Crystal record: Cs3FeS4 (I4/mmm)

Cs3FeS4 was modelled from Cs3OsO4 (I4/mmm) by replacing Os by Fe, then replacing O by S.

How was it computed?
VASP relaxed the cell in HSE06, with PBE PAW potentials (S, Fe, Cs_sv), a 520 eV cutoff, Gaussian smearing of 0.1 eV, 25% exact exchange screened at 0.2 1/Å, and energies, forces and stresses corrected to twice the k-points along each axis by r2SCAN's change. A copy was also relaxed with r2SCAN (VASP).

Computing times, on virtual CPUs of a shared Intel Xeon server
Method | k-points | One run
HSE06 (VASP) | 3×3×3 | 13 min on 16 CPUs
r2SCAN (VASP) | 8×8×8 | 4.2 min on 16 CPUs
SCAN+rVV10 (VASP) | 8×8×8 | 39 min on 8 CPUs
One run is the wall time to compute the 8-atom cell from scratch, at fixed geometry with those k-points, plus any analysis of its bands, orbitals and charges, which differs between methods. Semilocal runs correct the energies, forces and stresses of HSE06 (VASP) for a coarse k-mesh, and a single run's time leaves them out.

A machine-learned potential finds that this structure, once disturbed, distorts and gains at least 122 meV per atom. The formation energy's elemental references include the S8 molecule. The HSE06 k-mesh is coarse, which can put its gap about 0.05 eV off. Bulk Cs3FeS4 was computed with parallel spins. At its relaxed geometry under PBEsol, one antiparallel start ends about 20 meV per magnetic atom lower, so the moment, gap and stability given are not the ground state's. That test may not hold for HSE06, which finds much larger moments.

Where are the atoms?
data_Cs3FeS4
_symmetry_space_group_name_H-M 'I4/mmm'
_symmetry_Int_Tables_number 139
_cell_length_a 7.962
_cell_length_b 7.962
_cell_length_c 9.207
_cell_angle_alpha 90
_cell_angle_beta 90
_cell_angle_gamma 90
loop_
_atom_site_label
_atom_site_fract_x
_atom_site_fract_y
_atom_site_fract_z
S1 0.3049 0.3049 0
Cs1 0 0 0
Cs2 0 0.5 0.25
Fe1 0 0 0.5

What does the calculation predict?
Method | Band gap (eV) | Formation energy (eV/atom) | Spin moment per atom (μB) | Volume per atom (Å³)
HSE06 | 0.74 | −0.713 | 0.62 | 36.47
r2SCAN | 0.40 | −0.846 | 0.63 | 35.58

In HSE06 the valence edge is mainly S p. Local-orbital vdW-DF-C09 in the program SIESTA disagrees on the band gap, giving 0.00 eV. PBEsol in the program VASP disagrees on the band gap, giving 0.00 eV. PBEsol+DMFT in the program w2dynamics has no result, as it moved more charge than its fixed density allows.